AsPS3 (C2/m)

AsPS3 was derived from AsPSe3 (C2/m; itself made from As2Se3 by substitution) by replacing Se by S.

VASP relaxed the cell in PBE+D3(BJ), with PBE PAW potentials (P, S, As), a 370 eV cutoff, Gaussian smearing of 0.02 eV. That geometry also served for the hybrid HSE06@PBE (GPAW). A copy was also relaxed with the machine-learned potential PET-OMAD-S+D3(BJ).

Computing times, on virtual CPUs of a shared server
Method | k-points | One run
PBE+D3(BJ) (VASP) | 7×7×3 | not given
HSE06@PBE (GPAW) | 4×4×2 | 2.9 min on 2 CPUs
PET-OMAD-S+D3(BJ) | n/a | under 1 s on 1 CPU
One run is the wall time to compute the 10-atom cell from scratch, at fixed geometry with those k-points, plus any analysis of its bands, orbitals and charges, which differs between methods.

A machine-learned potential finds that this structure, once disturbed, distorts and gains at least 10 meV per atom. The HSE06@PBE k-mesh misses a band edge, which was reached by a step of 0.34 eV along the PBE+D3(BJ) bands. The formation energy's elemental references include orthorhombic P and the S8 molecule.

Property | Method and value
Band gap (eV) | PBE+D3(BJ) gives 0.53, HSE06@PBE gives 1.09
Formation energy (eV/atom) | PBE+D3(BJ) gives −0.160, PET-OMAD-S+D3(BJ) gives −0.219
Volume per atom (Å³) | PBE+D3(BJ) gives 19.45, PET-OMAD-S+D3(BJ) gives 17.78
Bulk modulus (GPa) | PET-OMAD-S+D3(BJ) gives 33

In PBE+D3(BJ) the gap is indirect; the valence edge is mainly S p and P s; the conduction edge is mainly P p, S s and As p. Local-orbital optB88-vdW in the program CP2K disagrees on the volume per atom, giving 21.34 Å³.

At 0 K, PBE+D3(BJ) finds it unstable, with imaginary vibration at the zone centre (down to 51i cm⁻¹).

Monoclinic, C2/m (No. 12), with a = 13.000 Å, b = 3.466 Å, c = 8.666 Å, β = 95.0°
P 4i (0.2088, 0, 0.137)
As 4i (0.3883, 0, 0.565)
S 4i (0.0336, 0, 0.280), 4i (0.2300, 0, 0.673), 4i (0.3580, 0, 0.037)